Relaxed structures: In2Al4N3As3

In In2Al4N3As3, every As atom was replaced by P or Sb. Each began in the structure of In2Al4N3As3, and the atoms and the lattice relaxed within its symmetry.

In2Al4N3As3 (P3m1), relaxed in N12 (VASP):
{"group": "P3m1", "cell": {"a": 3.621, "c": 18.233}, "sites": [["Al", "1a", 0, 0, 0.8663], ["Al", "1c", "2/3", "1/3", 0.3247], ["Al", "1c", "2/3", "1/3", 0.6752], ["Al", "1c", "2/3", "1/3", 0.9894], ["As", "1a", 0, 0, 0.2695], ["As", "1c", "2/3", "1/3", 0.4573], ["As", "1c", "2/3", "1/3", 0.8088], ["In", "1a", 0, 0, 0.1247], ["In", "1a", 0, 0, 0.5336], ["N", "1a", 0, 0, 0.652], ["N", "1a", 0, 0, 0.9679], ["N", "1c", "2/3", "1/3", 0.0908]]}

In2Al4N3P3 (P3m1), relaxed in r2SCAN (VASP):
{"group": "P3m1", "cell": {"a": 3.595, "c": 17.923}, "sites": [["Al", "1a", 0, 0, 0.8598], ["Al", "1c", "2/3", "1/3", 0.3265], ["Al", "1c", "2/3", "1/3", 0.6753], ["Al", "1c", "2/3", "1/3", 0.991], ["In", "1a", 0, 0, 0.1326], ["In", "1a", 0, 0, 0.5271], ["N", "1a", 0, 0, 0.6489], ["N", "1a", 0, 0, 0.9648], ["N", "1c", "2/3", "1/3", 0.0947], ["P", "1a", 0, 0, 0.2752], ["P", "1c", "2/3", "1/3", 0.4574], ["P", "1c", "2/3", "1/3", 0.8067]]}

In2Al4N3P3 (P3m1), relaxed in PBEsol (VASP):
{"group": "P3m1", "cell": {"a": 3.583, "c": 17.953}, "sites": [["Al", "1a", 0, 0, 0.8603], ["Al", "1c", "2/3", "1/3", 0.3264], ["Al", "1c", "2/3", "1/3", 0.6749], ["Al", "1c", "2/3", "1/3", 0.9907], ["In", "1a", 0, 0, 0.1321], ["In", "1a", 0, 0, 0.5283], ["N", "1a", 0, 0, 0.6492], ["N", "1a", 0, 0, 0.9654], ["N", "1c", "2/3", "1/3", 0.0948], ["P", "1a", 0, 0, 0.2742], ["P", "1c", "2/3", "1/3", 0.4574], ["P", "1c", "2/3", "1/3", 0.8064]]}

In2Al4N3P3 (P3m1), relaxed in N12 (VASP):
{"group": "P3m1", "cell": {"a": 3.557, "c": 17.751}, "sites": [["Al", "1a", 0, 0, 0.8603], ["Al", "1c", "2/3", "1/3", 0.3265], ["Al", "1c", "2/3", "1/3", 0.6756], ["Al", "1c", "2/3", "1/3", 0.9898], ["In", "1a", 0, 0, 0.1322], ["In", "1a", 0, 0, 0.5281], ["N", "1a", 0, 0, 0.65], ["N", "1a", 0, 0, 0.9649], ["N", "1c", "2/3", "1/3", 0.0939], ["P", "1a", 0, 0, 0.2748], ["P", "1c", "2/3", "1/3", 0.4571], ["P", "1c", "2/3", "1/3", 0.8069]]}

In2Al4N3Sb3 (P3m1), unstable to distortion according to a learned potential, relaxed in r2SCAN (VASP):
{"group": "P3m1", "cell": {"a": 3.216, "c": 25.447}, "sites": [["Al", "1a", 0, 0, 0.8968], ["Al", "1c", "2/3", "1/3", 0.3334], ["Al", "1c", "2/3", "1/3", 0.6827], ["Al", "1c", "2/3", "1/3", 0.9949], ["In", "1a", 0, 0, 0.1057], ["In", "1a", 0, 0, 0.5617], ["N", "1a", 0, 0, 0.6774], ["N", "1a", 0, 0, 0.9702], ["N", "1c", "2/3", "1/3", 0.0666], ["Sb", "1a", 0, 0, 0.2182], ["Sb", "1c", "2/3", "1/3", 0.4436], ["Sb", "1c", "2/3", "1/3", 0.8087]]}

In2Al4N3Sb3 (P3m1), unstable to distortion according to a learned potential, relaxed in PBEsol (VASP):
{"group": "P3m1", "cell": {"a": 3.207, "c": 25.069}, "sites": [["Al", "1a", 0, 0, 0.8952], ["Al", "1c", "2/3", "1/3", 0.3335], ["Al", "1c", "2/3", "1/3", 0.6809], ["Al", "1c", "2/3", "1/3", 0.995], ["In", "1a", 0, 0, 0.1078], ["In", "1a", 0, 0, 0.5619], ["N", "1a", 0, 0, 0.6747], ["N", "1a", 0, 0, 0.9701], ["N", "1c", "2/3", "1/3", 0.0682], ["Sb", "1a", 0, 0, 0.2221], ["Sb", "1c", "2/3", "1/3", 0.4457], ["Sb", "1c", "2/3", "1/3", 0.8048]]}

In2Al4N3Sb3 (P3m1), unstable to distortion according to a learned potential, relaxed in N12 (VASP):
{"group": "P3m1", "cell": {"a": 3.176, "c": 25.09}, "sites": [["Al", "1a", 0, 0, 0.8987], ["Al", "1c", "2/3", "1/3", 0.3309], ["Al", "1c", "2/3", "1/3", 0.6767], ["Al", "1c", "2/3", "1/3", 0.9967], ["In", "1a", 0, 0, 0.1089], ["In", "1a", 0, 0, 0.5554], ["N", "1a", 0, 0, 0.6761], ["N", "1a", 0, 0, 0.9723], ["N", "1c", "2/3", "1/3", 0.0687], ["Sb", "1a", 0, 0, 0.2234], ["Sb", "1c", "2/3", "1/3", 0.4412], ["Sb", "1c", "2/3", "1/3", 0.811]]}

In2Al4N3P3 (P3m1), held on the lattice of In2Al4N3As3, relaxed in r2SCAN (VASP):
{"group": "P3m1", "cell": {"a": 3.667, "c": 18.311}, "sites": [["Al", "1a", 0, 0, 0.8598], ["Al", "1c", "2/3", "1/3", 0.3265], ["Al", "1c", "2/3", "1/3", 0.6757], ["Al", "1c", "2/3", "1/3", 0.9917], ["In", "1a", 0, 0, 0.1322], ["In", "1a", 0, 0, 0.5265], ["N", "1a", 0, 0, 0.6478], ["N", "1a", 0, 0, 0.964], ["N", "1c", "2/3", "1/3", 0.0943], ["P", "1a", 0, 0, 0.2761], ["P", "1c", "2/3", "1/3", 0.4581], ["P", "1c", "2/3", "1/3", 0.8074]]}

In2Al4N3P3 (P3m1), held on the lattice of In2Al4N3As3, relaxed in PBEsol (VASP):
{"group": "P3m1", "cell": {"a": 3.651, "c": 18.396}, "sites": [["Al", "1a", 0, 0, 0.8602], ["Al", "1c", "2/3", "1/3", 0.3265], ["Al", "1c", "2/3", "1/3", 0.6754], ["Al", "1c", "2/3", "1/3", 0.9913], ["In", "1a", 0, 0, 0.1318], ["In", "1a", 0, 0, 0.5279], ["N", "1a", 0, 0, 0.648], ["N", "1a", 0, 0, 0.9644], ["N", "1c", "2/3", "1/3", 0.0943], ["P", "1a", 0, 0, 0.275], ["P", "1c", "2/3", "1/3", 0.4582], ["P", "1c", "2/3", "1/3", 0.807]]}

In2Al4N3P3 (P3m1), held on the lattice of In2Al4N3As3, relaxed in N12 (VASP):
{"group": "P3m1", "cell": {"a": 3.621, "c": 18.234}, "sites": [["Al", "1a", 0, 0, 0.8611], ["Al", "1c", "2/3", "1/3", 0.3261], ["Al", "1c", "2/3", "1/3", 0.6763], ["Al", "1c", "2/3", "1/3", 0.9913], ["In", "1a", 0, 0, 0.1321], ["In", "1a", 0, 0, 0.5268], ["N", "1a", 0, 0, 0.6482], ["N", "1a", 0, 0, 0.9645], ["N", "1c", "2/3", "1/3", 0.0938], ["P", "1a", 0, 0, 0.2751], ["P", "1c", "2/3", "1/3", 0.457], ["P", "1c", "2/3", "1/3", 0.8078]]}
